Relaxed structures: GeBi2S2Te2

In a sheet of GeBi2S2Te2, one S atom in 8 (6-fold site) was replaced by Cl, As or Br. All runs used one cell of 28 atoms, in which the atoms and the in-plane lattice relaxed.

A sheet of GeBi2S2Te2, relaxed in PBEsol (GPAW):
28
Lattice="8.1811 0 0 -4.0905 7.085 0 0 0 23.5743" pbc="T T F"
Te 0 0 6.605
Te 4.091 0 6.605
Te -2.045 3.543 6.605
Te 2.045 3.543 6.605
Ge 0 2.362 8.057
Ge 4.091 2.362 8.057
Ge -2.045 5.904 8.057
Ge 2.045 5.904 8.057
Te 2.045 1.181 10.196
Te 6.136 1.181 10.196
Te 0 4.723 10.196
Te 4.091 4.723 10.196
Bi 0 0 12.073
Bi 4.091 0 12.073
Bi -2.045 3.543 12.073
Bi 2.045 3.543 12.073
S 0 2.362 13.842
S 4.091 2.362 13.842
S -2.045 5.904 13.842
S 2.045 5.904 13.842
Bi 2.045 1.181 15.66
Bi 6.136 1.181 15.66
Bi 0 4.723 15.66
Bi 4.091 4.723 15.66
S 0 0 17.026
S 4.091 0 17.026
S -2.045 3.543 17.026
S 2.045 3.543 17.026

Cl substituting for S (6-fold site) in a sheet of GeBi2S2Te2, 1 in 8, spin-polarized, relaxed in PBEsol (GPAW):
28
Lattice="8.2265 0 0 -4.1133 7.1244 0 0 0 23.5743" pbc="T T F"
Te 0 0.009 6.624
Te 4.113 0 6.604
Te -2.049 3.558 6.624
Te 2.049 3.558 6.624
Ge 4.113 2.369 8.029
Ge -2.051 5.94 8.029
Ge 2.051 5.94 8.029
Ge 0 2.375 8.077
Te 4.113 4.75 10.113
Te 2.086 1.17 10.187
Te 6.14 1.17 10.187
Te 0 4.784 10.187
Bi 2.092 3.583 11.974
Bi 6.135 3.583 11.974
Bi 4.113 7.084 11.974
Bi 4.113 0 12.144
S 4.113 2.349 13.847
S -2.034 5.95 13.847
S 2.034 5.95 13.847
Cl 0 2.375 13.946
Bi 4.113 4.75 15.634
Bi 2.109 1.157 15.723
Bi 6.118 1.157 15.723
Bi 0 4.81 15.723
S 2.073 3.571 17.013
S 6.154 3.571 17.013
S 4.113 7.106 17.013
S 4.113 0 17.122

As substituting for S (6-fold site) in a sheet of GeBi2S2Te2, 1 in 8, spin-polarized, relaxed in PBEsol (GPAW):
28
Lattice="8.1617 0 0 -4.0809 7.0682 0 0 0 23.5743" pbc="T T F"
Te 0 0.007 6.586
Te 4.081 0 6.637
Te -2.034 3.53 6.586
Te 2.034 3.53 6.586
Ge 0 2.356 8.049
Ge 4.081 2.384 8.059
Ge -2.064 5.876 8.059
Ge 2.064 5.876 8.059
Te 4.081 4.712 10.034
Te 2.038 1.179 10.177
Te 6.123 1.179 10.177
Te 0 4.71 10.177
Bi 4.081 0 12.052
Bi 2.044 3.536 12.1
Bi 6.118 3.536 12.1
Bi 4.081 7.064 12.1
As 0 2.356 13.767
S 4.081 2.351 13.857
S -2.036 5.893 13.857
S 2.036 5.893 13.857
Bi 2.038 1.179 15.681
Bi 6.123 1.179 15.681
Bi 0 4.71 15.681
Bi 4.081 4.712 15.682
S 4.081 0 17.071
S 2.043 3.536 17.053
S 6.118 3.536 17.053
S 4.081 7.065 17.053

Br substituting for S (6-fold site) in a sheet of GeBi2S2Te2, 1 in 8, spin-polarized, relaxed in PBEsol (GPAW):
28
Lattice="8.2365 0 0 -4.1182 7.133 0 0 0 23.5743" pbc="T T F"
Te 0 0.02 6.607
Te 4.118 0 6.569
Te -2.041 3.556 6.607
Te 2.041 3.556 6.607
Ge 4.118 2.365 7.995
Ge -2.048 5.95 7.995
Ge 2.048 5.95 7.995
Ge 0 2.378 8.084
Te 4.118 4.755 10.012
Te 2.107 1.161 10.186
Te 6.13 1.161 10.186
Te 0 4.81 10.186
Bi 2.136 3.611 11.917
Bi 6.101 3.611 11.917
Bi 4.118 7.044 11.917
Bi 4.118 0 12.2
S 4.118 2.33 13.876
Br 0 2.378 13.897
S -2.018 5.968 13.876
S 2.018 5.968 13.876
Bi 4.118 4.755 15.649
Bi 2.136 1.145 15.783
Bi 6.101 1.145 15.783
Bi 0 4.844 15.783
S 2.092 3.585 17.039
S 6.145 3.585 17.039
S 4.118 7.095 17.039
S 4.118 0 17.215
